Relaxed structures: Rh2NiAl

In Rh2NiAl, every Ni atom was replaced by Fe or Cu. Each began in the structure of Rh2NiAl, and the atoms and the lattice relaxed within its symmetry.

Rh2NiAl (P4/mmm), relaxed in HSE06:
{"group": "P4/mmm", "cell": {"a": 4.049, "c": 3.064}, "sites": [["Al", "1c", 0.5, 0.5, 0], ["Ni", "1a", 0, 0, 0], ["Rh", "2e", 0, 0.5, 0.5]]}

Rh2NiAl (P4/mmm), relaxed in HSEsol:
{"group": "P4/mmm", "cell": {"a": 4.017, "c": 3.041}, "sites": [["Al", "1c", 0.5, 0.5, 0], ["Ni", "1a", 0, 0, 0], ["Rh", "2e", 0, 0.5, 0.5]]}

Rh2FeAl (P4/mmm), spin-polarized, relaxed in r2SCAN:
{"group": "P4/mmm", "cell": {"a": 4.225, "c": 2.98}, "sites": [["Al", "1c", 0.5, 0.5, 0], ["Fe", "1a", 0, 0, 0], ["Rh", "2e", 0, 0.5, 0.5]]}

Rh2FeAl (P4/mmm), spin-polarized, relaxed in PBEsol:
{"group": "P4/mmm", "cell": {"a": 4.198, "c": 2.963}, "sites": [["Al", "1c", 0.5, 0.5, 0], ["Fe", "1a", 0, 0, 0], ["Rh", "2e", 0, 0.5, 0.5]]}

Rh2FeAl (P4/mmm), spin-polarized, relaxed in HSE06:
{"group": "P4/mmm", "cell": {"a": 4.227, "c": 2.98}, "sites": [["Al", "1c", 0.5, 0.5, 0], ["Fe", "1a", 0, 0, 0], ["Rh", "2e", 0, 0.5, 0.5]]}

Rh2FeAl (P4/mmm), spin-polarized, relaxed in HSEsol:
{"group": "P4/mmm", "cell": {"a": 4.194, "c": 2.959}, "sites": [["Al", "1c", 0.5, 0.5, 0], ["Fe", "1a", 0, 0, 0], ["Rh", "2e", 0, 0.5, 0.5]]}

Rh2CuAl (P4/mmm), relaxed in HSE06:
{"group": "P4/mmm", "cell": {"a": 4.17, "c": 2.969}, "sites": [["Al", "1c", 0.5, 0.5, 0], ["Cu", "1a", 0, 0, 0], ["Rh", "2e", 0, 0.5, 0.5]]}

Rh2CuAl (P4/mmm), relaxed in HSEsol:
{"group": "P4/mmm", "cell": {"a": 4.136, "c": 2.944}, "sites": [["Al", "1c", 0.5, 0.5, 0], ["Cu", "1a", 0, 0, 0], ["Rh", "2e", 0, 0.5, 0.5]]}
